Relaxed structures: CaSc2Cu9

One point defect at a time was put into CaSc2Cu9: Sc vacancy; Cu-on-Sc antisite; Sc-on-Cu antisite (site 3 of 3). The perfect cell has 36 atoms. Its lattice was held, and the atoms relaxed.

CaSc2Cu9 (C2/m), relaxed in r2SCAN:
{"group": "C2/m", "cell": {"a": 8.702, "b": 5.024, "c": 8.566, "beta": 109.79}, "sites": [["Ca", "2a", 0, 0, 0], ["Cu", "2d", 0, 0.5, 0.5], ["Cu", "4i", 0.0855, 0.5, 0.2535], ["Cu", "4i", 0.1672, 0.5, 0.0013], ["Cu", "8j", 0.166, 0.2482, 0.7464], ["Sc", "4i", 0.144, 0, 0.4321]]}

CaSc2Cu9 (C2/m), relaxed in PBEsol:
{"group": "C2/m", "cell": {"a": 8.634, "b": 4.985, "c": 8.531, "beta": 109.72}, "sites": [["Ca", "2a", 0, 0, 0], ["Cu", "2d", 0, 0.5, 0.5], ["Cu", "4i", 0.0856, 0.5, 0.2539], ["Cu", "4i", 0.1672, 0.5, 0.0013], ["Cu", "8j", 0.1659, 0.2482, 0.7461], ["Sc", "4i", 0.1437, 0, 0.431]]}

A neutral Sc vacancy in CaSc2Cu9 (C2/m), 36-atom cell, relaxed in r2SCAN:
35
Lattice="2.5119 -1.4503 -8.0605 0 -8.7015 0 -7.5357 4.3508 0" pbc="T T T"
Cu -2.523 -4.348 -8.042
Cu 2.504 -4.343 -8.042
Cu 0.027 -0.016 -8.04
Ca -5.024 2.9 -7.892
Cu 1.246 -7.925 -6.03
Cu -2.462 -5.82 -6.025
Cu 1.212 -3.661 -6.034
Cu -3.76 -3.57 -6.034
Cu -1.293 -3.644 -6.02
Cu -0.049 -1.468 -6.03
Cu -5.027 -1.409 -6.02
Cu -3.726 0.691 -6.025
Cu -1.221 0.705 -6.015
Sc -0.001 -5.8 -4.519
Sc -2.513 -1.45 -4.519
Cu -0.073 -2.938 -4.038
Cu -5.028 -2.818 -4.038
Cu -2.434 1.405 -4.029
Sc -2.746 -4.484 -3.576
Sc 0.219 -0.126 -3.555
Sc -5.026 0.269 -3.576
Cu -1.243 -6.527 -2.051
Cu -0.002 -4.356 -2.058
Cu -6.285 -2.171 -2.053
Cu -3.764 -2.171 -2.058
Cu -1.262 -2.173 -2.053
Cu -2.505 -0.01 -2.051
Cu -5.026 -4.351 -1.987
Cu -6.281 2.177 -1.987
Cu -3.764 2.173 -1.987
Cu -0.001 -5.799 -0.027
Ca -2.506 -4.347 -0.017
Cu -2.514 -1.45 -0.027
Ca -5.024 -0.007 -0.017
Cu -5.022 2.9 -0.002

A neutral Sc vacancy in CaSc2Cu9 (C2/m), 36-atom cell, relaxed in PBEsol:
35
Lattice="2.4925 -1.439 -8.031 0 -8.6342 0 -7.4774 4.3171 0" pbc="T T T"
Cu -2.501 -4.312 -8.016
Cu 2.483 -4.312 -8.016
Cu 0.025 -0.014 -8.014
Ca -4.984 2.878 -7.871
Cu 1.237 -7.874 -6.002
Cu -2.452 -5.769 -5.998
Cu -3.73 -3.554 -6.006
Cu -1.279 -3.614 -5.996
Cu 1.212 -3.627 -6.006
Cu -0.039 -1.451 -6.002
Cu -4.987 -1.403 -5.996
Cu -3.707 0.691 -5.998
Cu -1.215 0.701 -5.992
Sc 0 -5.755 -4.519
Sc -2.493 -1.439 -4.519
Cu -0.066 -2.912 -4.023
Cu -4.989 -2.804 -4.023
Cu -2.422 1.398 -4.015
Sc -2.708 -4.44 -3.548
Sc 0.203 -0.117 -3.53
Sc -4.986 0.248 -3.548
Cu -0.005 -4.325 -2.054
Cu -3.734 -2.15 -2.054
Cu -1.231 -6.478 -2.046
Cu -4.987 -4.317 -1.986
Cu -1.256 -2.159 -2.049
Cu -6.236 -2.15 -2.049
Cu -2.483 -0.012 -2.046
Cu -6.232 2.161 -1.986
Cu -3.736 2.157 -1.987
Cu -0.001 -5.754 -0.024
Ca -2.488 -4.315 -0.014
Cu -2.494 -1.439 -0.024
Ca -4.985 -0.005 -0.014
Cu -4.983 2.877 0

A neutral Cu-on-Sc antisite in CaSc2Cu9 (C2/m), 36-atom cell, relaxed in r2SCAN:
36
Lattice="2.5119 -1.4503 -8.0605 0 -8.7015 0 -7.5357 4.3508 0" pbc="T T T"
Cu -0.003 0.002 -8.059
Ca 0.011 -5.797 -8.048
Ca -2.51 -1.462 -8.048
Ca -5.029 2.903 -7.886
Cu 1.259 -7.984 -6.016
Cu -2.519 -5.805 -6.006
Cu -3.772 -3.629 -6.019
Cu -1.279 -3.639 -6.024
Cu 1.257 -3.62 -6.019
Cu -5.024 -1.424 -6.024
Cu 0.008 -1.449 -6.016
Cu -3.768 0.733 -6.006
Cu -1.239 0.715 -6.012
Sc -0.002 -5.803 -4.547
Sc -2.511 -1.447 -4.547
Cu -5.034 2.906 -4.451
Cu -5.027 -2.878 -4.049
Cu -0.021 -2.909 -4.049
Cu -2.489 1.437 -4.034
Sc -2.666 -4.436 -3.554
Sc -5.027 0.176 -3.554
Sc 0.151 -0.087 -3.537
Cu -1.247 -6.521 -2.055
Cu 0.002 -4.356 -2.065
Cu -6.286 -2.174 -2.059
Cu -3.762 -2.175 -2.065
Cu -1.26 -2.17 -2.059
Cu -2.512 -0.01 -2.055
Cu -5.025 -4.365 -2.039
Cu -6.268 2.184 -2.039
Cu -3.778 2.181 -2.04
Cu 0.002 -5.797 -0.027
Cu -5.026 -2.919 -0.002
Cu -2.514 -1.454 -0.027
Cu -7.521 1.462 -0.002
Cu -5.022 2.899 -0.02

A neutral Cu-on-Sc antisite in CaSc2Cu9 (C2/m), 36-atom cell, relaxed in PBEsol:
36
Lattice="2.4925 -1.439 -8.031 0 -8.6342 0 -7.4774 4.3171 0" pbc="T T T"
Ca 0.01 -5.752 -8.02
Ca -2.491 -1.449 -8.02
Cu -0.003 0.002 -8.03
Ca -4.99 2.881 -7.864
Cu 1.249 -7.926 -5.99
Cu -2.505 -5.757 -5.98
Cu -3.743 -3.607 -5.992
Cu -1.267 -3.61 -5.999
Cu 1.252 -3.589 -5.992
Cu -4.984 -1.414 -5.999
Cu 0.011 -1.436 -5.99
Cu -3.744 0.73 -5.98
Cu -1.23 0.71 -5.988
Sc -0.001 -5.758 -4.544
Sc -2.491 -1.437 -4.544
Cu -4.994 2.883 -4.447
Cu -4.988 -2.859 -4.033
Cu -0.018 -2.885 -4.033
Cu -2.472 1.427 -4.019
Sc -2.637 -4.398 -3.532
Sc 0.142 -0.082 -3.514
Sc -4.987 0.165 -3.532
Cu 0 -4.324 -2.06
Cu -6.238 -2.154 -2.054
Cu -3.733 -2.155 -2.06
Cu -1.253 -2.155 -2.054
Cu -1.235 -6.472 -2.05
Cu -4.986 -4.331 -2.035
Cu -2.49 -0.011 -2.05
Cu -6.22 2.167 -2.035
Cu -3.749 2.164 -2.036
Cu 0.001 -5.752 -0.024
Cu -4.987 -2.895 -0.002
Cu -2.495 -1.442 -0.024
Cu -7.464 1.449 -0.002
Cu -4.983 2.877 -0.017

A neutral Sc-on-Cu antisite (site 3 of 3) in CaSc2Cu9 (C2/m), 36-atom cell, relaxed in r2SCAN:
36
Lattice="2.5119 -1.4503 -8.0605 0 -8.7015 0 -7.5357 4.3508 0" pbc="T T T"
Ca 0.029 -5.752 -7.999
Cu -2.5 -4.384 -8.043
Ca -2.54 -1.5 -7.999
Cu 0.113 -0.065 -7.993
Cu -4.989 0.006 -8.043
Cu -2.611 1.507 -7.994
Cu -1.231 0.71 -6.092
Cu 1.263 -7.977 -5.984
Cu -2.522 -5.763 -5.989
Cu 1.24 -3.651 -6.042
Cu -3.754 -3.6 -6.042
Cu -1.265 -3.61 -6.017
Cu -5.042 -1.451 -6.017
Cu 0.004 -1.456 -5.984
Cu -3.805 0.715 -5.989
Sc -5.011 2.893 -4.7
Sc -0.103 -5.855 -4.564
Sc -2.517 -1.334 -4.564
Cu -2.472 1.427 -4.077
Cu -5.015 -2.891 -4.031
Cu -0.004 -2.913 -4.031
Sc -2.488 -4.175 -3.552
Sc -5.164 -0.109 -3.552
Sc 0.042 -0.025 -3.489
Cu -1.162 -6.549 -2.066
Cu -2.445 -0.07 -2.066
Cu -0.018 -4.372 -2.03
Cu -5.031 -4.312 -2.05
Cu -6.262 -2.159 -2.021
Cu -1.261 -2.199 -2.021
Cu -3.759 -2.149 -2.03
Cu -6.317 2.163 -2.05
Sc -3.744 2.162 -1.995
Cu -0.038 -5.817 -0.009
Cu -2.517 -1.409 -0.009
Ca 0.003 -0.001 -0.046

A neutral Sc-on-Cu antisite (site 3 of 3) in CaSc2Cu9 (C2/m), 36-atom cell, relaxed in PBEsol:
36
Lattice="2.4925 -1.439 -8.031 0 -8.6342 0 -7.4774 4.3171 0" pbc="T T T"
Ca 0.026 -5.712 -7.971
Cu -2.481 -4.346 -8.013
Ca -2.517 -1.483 -7.971
Cu 0.105 -0.06 -7.974
Cu -4.954 0.005 -8.013
Cu -2.589 1.495 -7.973
Cu -1.223 0.706 -6.066
Cu 1.251 -7.916 -5.962
Cu -2.5 -5.722 -5.962
Cu -3.725 -3.575 -6.014
Cu -1.255 -3.585 -5.992
Cu 1.234 -3.621 -6.014
Cu -5 -1.437 -5.992
Cu 0.003 -1.442 -5.962
Cu -3.772 0.709 -5.962
Sc -4.98 2.875 -4.687
Sc -0.086 -5.804 -4.556
Sc -2.494 -1.341 -4.556
Cu -2.447 1.413 -4.058
Cu -4.976 -2.87 -4.014
Cu -0.003 -2.89 -4.014
Sc -2.465 -4.157 -3.529
Sc -5.11 -0.104 -3.529
Sc 0.032 -0.018 -3.468
Cu -1.156 -6.497 -2.062
Cu -2.429 -0.068 -2.062
Cu -5.004 -4.281 -2.043
Cu -0.011 -4.335 -2.025
Cu -1.256 -2.186 -2.016
Cu -6.213 -2.136 -2.016
Cu -3.729 -2.14 -2.025
Sc -3.722 2.149 -1.999
Cu -6.272 2.157 -2.043
Cu -0.034 -5.77 -0.008
Cu -2.498 -1.403 -0.008
Ca 0.002 -0.001 -0.042
